Relaxed structures: MgZn2

The crystal structure of MgZn2 was changed from P63/mmc to Fd-3m, C2/m, R32 or C2/c. The composition was held, and the atoms and the lattice relaxed within each structure's symmetry.

MgZn2 (P63/mmc), relaxed in PBE (VASP):
{"group": "P6_3/mmc", "cell": {"a": 5.238, "c": 8.446}, "sites": [["Mg", "4f", "1/3", "2/3", 0.0626], ["Zn", "2a", 0, 0, 0], ["Zn", "6h", 0.1703, 0.3406, 0.75]]}

MgZn2 (C2/m), relaxed in PBE (VASP):
{"group": "C2/m", "cell": {"a": 10.688, "b": 2.997, "c": 6.575, "beta": 105.53}, "sites": [["Mg", "4i", 0.021, 0.5, 0.7842], ["Zn", "4i", 0.1533, 0, 0.5364], ["Zn", "4i", 0.1967, 0, 0.1342]]}

MgZn2 (C2/c), relaxed in PBE (VASP):
{"group": "C2/c", "cell": {"a": 8.511, "b": 4.847, "c": 5.839, "beta": 122.15}, "sites": [["Mg", "4e", 0, 0.0837, 0.75], ["Zn", "8f", 0.1637, 0.4192, 0.2357]]}
